Crystal record: Ba4HfZrO8 (Cmmm)

Ba4HfZrO8 was modelled from Ba2ZrO4 (I4/mmm) by replacing 50% of the Zr by Hf in an ordered pattern.

HSE06: hybrid DFT (VASP), gave the structure
r2SCAN: meta-GGA DFT (VASP), relaxed for itself
SevenNet-l3i5: machine-learned potential, relaxed for itself
SCAN: meta-GGA DFT (VASP), at the HSE06 geometry

Computing times, on virtual CPUs of a shared Intel Xeon server
Method | k-points | One run
HSE06 (VASP) | 3×3×3 | 13 min on 16 CPUs
r2SCAN (VASP) | 5×5×5 | 4 min on 4 CPUs
SCAN (VASP) | 5×5×5 | 17 min on 2 CPUs
MGGAC (VASP) | 5×5×5 | 7.7 min on 2 CPUs
ωB97X (VASP) | 3×3×3 | 11 min on 16 CPUs
HSE06+BSE (VASP) | 4×4×4 | 37 min on 16 CPUs
SevenNet-l3i5 | n/a | under 1 s on 1 CPU
One run is the wall time to compute the 14-atom cell from scratch, at fixed geometry with those k-points, plus any analysis of its bands, orbitals and charges, which differs between methods. Semilocal runs correct the energies, forces and stresses of HSE06 (VASP) for a coarse k-mesh, and a single run's time leaves them out. The time of a method with +BSE in its name includes its semilocal bands and screening, but not the run whose gap it borrows.

The HSE06 k-mesh is coarse, which can put its gap about 0.05 eV off. A review of the runs doubts the band gap from ωB97X (VASP), as the k-points may have missed a band edge, or a crossing of bands.

{"space_group": "Cmmm (No. 65)", "abc_angstrom": [5.895, 13.422, 5.895], "angles": [90, 90, 90], "sites": [["O", "8o", 0.2488, 0, 0.2487], ["O", "4j", 0, 0.343, 0.5], ["O", "4i", 0, 0.1558, 0], ["Hf", "2a", 0, 0, 0], ["Zr", "2c", 0, 0.5, 0.5], ["Ba", "4j", 0, 0.1472, 0.5], ["Ba", "4i", 0, 0.3523, 0]]}

Hf has 6 O at 2.07 to 2.09 Å; Zr has 6 O at 2.09 to 2.11 Å.

Band gap (eV): HSE06 gives 4.82, r2SCAN gives 3.81, SCAN gives 3.78
Formation energy (eV/atom): HSE06 gives −3.285, r2SCAN gives −3.471, SevenNet-l3i5 gives −3.105
Volume per atom (Å³): HSE06 gives 16.66, r2SCAN gives 16.77, SevenNet-l3i5 gives 17.34
Bulk modulus (GPa): SevenNet-l3i5 gives 108
Harmonic-mean hole mass (m_e): r2SCAN gives 1.54, SCAN gives 1.54

In HSE06 the gap is indirect; the conduction edge is mainly Zr d and Hf d. ωB97X typically makes a semiconductor's gap 4.2 eV too wide. The hybrid ωB97X in the program VASP disagrees on the band gap, giving 9.88 eV. Excitons were added by the Bethe-Salpeter equation (HSE06+BSE, in VASP), on PBEsol bands moved rigidly to the gap of HSE06. The equation's k-mesh and limited bands can put its refractive index 5% off, or 10% near the absorption edge. HSE06's gap is often 1 to 3 eV too narrow in a wide-gap crystal, and about 1 eV in a thin film, which puts the excitons too low by as much, and an index up to 15% too high. In HSE06+BSE, the mean refractive index at 589 nm is 2.15.

At 0 K, SevenNet-l3i5 finds no imaginary vibration in a supercell of 56 atoms.